Relaxed structures: WSn2S3Se3

In WSn2S3Se3, every W atom was replaced by Zr or Nb. Each began in the structure of WSn2S3Se3, and the atoms and the lattice relaxed within its symmetry.

WSn2S3Se3 (P3m1), unstable to distortion according to a learned potential, relaxed in rev-vdW-DF2 (Quantum ESPRESSO):
{"group": "P3m1", "cell": {"a": 3.627, "c": 18.06}, "sites": [["S", "1b", "1/3", "2/3", 0.7437], ["S", "1c", "2/3", "1/3", 0.2572], ["S", "1c", "2/3", "1/3", 0.577], ["Se", "1b", "1/3", "2/3", 0.0968], ["Se", "1b", "1/3", "2/3", 0.4164], ["Se", "1c", "2/3", "1/3", 0.9131], ["Sn", "1a", 0, 0, 0.005], ["Sn", "1a", 0, 0, 0.6605], ["W", "1a", 0, 0, 0.3304]]}

ZrSn2S3Se3 (P3m1), relaxed in rev-vdW-DF2 (Quantum ESPRESSO):
{"group": "P3m1", "cell": {"a": 3.75, "c": 18.068}, "sites": [["S", "1b", "1/3", "2/3", 0.7454], ["S", "1c", "2/3", "1/3", 0.2555], ["S", "1c", "2/3", "1/3", 0.5836], ["Se", "1b", "1/3", "2/3", 0.0884], ["Se", "1b", "1/3", "2/3", 0.422], ["Se", "1c", "2/3", "1/3", 0.9093], ["Sn", "1a", 0, 0, 0.6644], ["Sn", "1a", 0, 0, 0.9989], ["Zr", "1a", 0, 0, 0.3325]]}

NbSn2S3Se3 (P3m1), relaxed in rev-vdW-DF2 (Quantum ESPRESSO):
{"group": "P3m1", "cell": {"a": 3.657, "c": 18.07}, "sites": [["Nb", "1a", 0, 0, 0.3316], ["S", "1b", "1/3", "2/3", 0.7439], ["S", "1c", "2/3", "1/3", 0.2543], ["S", "1c", "2/3", "1/3", 0.5784], ["Se", "1b", "1/3", "2/3", 0.0946], ["Se", "1b", "1/3", "2/3", 0.4203], ["Se", "1c", "2/3", "1/3", 0.9121], ["Sn", "1a", 0, 0, 0.0034], ["Sn", "1a", 0, 0, 0.6613]]}
